Relaxed structures: TiMo5

In TiMo5, a fraction x of the Ti atoms was replaced by Ta. Every composition used one cell of 12 atoms with 2 of these sites, and the atoms and the lattice relaxed.

TaMo5 (P4/mmm), relaxed in PBE (Quantum ESPRESSO):
{"group": "P4/mmm", "cell": {"a": 3.184, "c": 9.567}, "sites": [["Mo", "1b", 0, 0, 0.5], ["Mo", "2g", 0, 0, 0.1722], ["Mo", "2h", 0.5, 0.5, 0.3349], ["Ta", "1c", 0.5, 0.5, 0]]}
